Crystal record: Cd6STe5 (P-4m2)

This crystal was derived from Zn6STe5 (P-4m2; itself made from ZnTe by substitution) by replacing Zn by Cd.

VASP relaxed the cell in r2SCAN, with PBE PAW potentials (S, Cd, Te), a 450 eV cutoff, Gaussian smearing of 0.02 eV. That geometry also served for the hybrid HSE06@PBE (GPAW). A copy was also relaxed with PBEsol (Quantum ESPRESSO).

Computing times, on virtual CPUs of a shared AMD EPYC server
Method | k-points | One run
r2SCAN (VASP) | 6×6×2 | not given
PBEsol (Quantum ESPRESSO) | 6×6×2 | 2.3 min on 8 CPUs
HSE06@PBE (GPAW) | 3×3×1 | not given
One run is the wall time to compute the 12-atom cell from scratch, at fixed geometry with those k-points, plus any analysis of its bands, orbitals and charges, which differs between methods.

Spin-orbit coupling is left out of the properties listed below, though the crystal holds Te. The formation energy's elemental references include the S8 molecule.

data_Cd6STe5
_symmetry_space_group_name_H-M 'P-4m2'
_symmetry_Int_Tables_number 115
_cell_length_a 4.572
_cell_length_b 4.572
_cell_length_c 19.192
_cell_angle_alpha 90
_cell_angle_beta 90
_cell_angle_gamma 90
loop_
_atom_site_label
_atom_site_fract_x
_atom_site_fract_y
_atom_site_fract_z
S1 0.5 0.5 0.5
Cd1 0.5 0 0.261
Cd2 0 0.5 0.087
Cd3 0 0.5 0.4338
Te1 0.5 0.5 0.174
Te2 0 0 0
Te3 0 0 0.3476

Property | Method and value
Band gap (eV) | r2SCAN gives 1.07, HSE06@PBE gives 1.29, PBEsol gives 0.54
Formation energy (eV/atom) | r2SCAN gives −0.585, PBEsol gives −0.394
Volume per atom (Å³) | r2SCAN gives 33.43, PBEsol gives 32.59
Harmonic-mean electron mass (m_e) | r2SCAN gives 0.095
Harmonic-mean hole mass (m_e) | r2SCAN gives 0.23

In r2SCAN the gap is direct; the valence edge is mainly Te p; the conduction edge is mainly Cd s and Te s.

At 0 K, the machine-learned potential PET-MAD-S 1.6 finds no imaginary vibration in a supercell of 48 atoms.